Computed properties of Zr4V5 (I4/mmm)

Zr4V5 was built from Ta4Nb5 (I4/mmm) by replacing Nb by V, then replacing Ta by Zr.

r2SCAN: meta-GGA DFT (our DFT code), gave the structure
PBEsol: plane-wave DFT (our DFT code), relaxed for itself
PET-OMat-S: machine-learned potential, relaxed for itself

Computing times, on virtual CPUs of a shared AMD EPYC server
Method | k-points | One run
r2SCAN (our DFT code) | 10×10×10 | 2 min on 2 CPUs
r2SCAN (VASP) | 10×10×10 | not given
PBEsol (our DFT code) | 10×10×10 | 70 s on 2 CPUs
r2SCAN+D3(BJ) (our DFT code) | 10×10×10 | 88 s on 2 CPUs
PET-OMat-S | n/a | under 1 s on 1 CPU
One run is the wall time to compute the 9-atom cell from scratch, at fixed geometry with those k-points, plus any analysis of its bands, orbitals and charges, which differs between methods.

r2SCAN tends to overstate a metal's moments. The density of states is a broadened average over interpolated bands, and can be 20% or more from the value at the Fermi level itself. The spins were started parallel, and another order may lie lower.

Property | r2SCAN | PBEsol | PET-OMat-S
Formation energy (eV/atom) | 0.151 | 0.155 | 0.153
Spin moment per atom (μB) | 1.00 | 0.03 | n/a
Volume per atom (Å³) | 18.16 | 16.88 | 17.69
Bulk modulus (GPa) | n/a | n/a | 106
Density of states at E_F (states/eV per atom) | 1.12 | 1.48 | n/a

It has no band gap in r2SCAN, and the states at the Fermi level are mainly V d and Zr d.

At 0 K, PET-OMat-S finds no imaginary vibration in a supercell of 36 atoms. In r2SCAN it is unstable against its elements.

Tetragonal, I4/mmm (No. 139), with a = 9.913 Å, c = 3.327 Å
V 2a (0, 0, 0), 8i (0, 0.352, 0)
Zr 8h (0.337, 0.337, 0)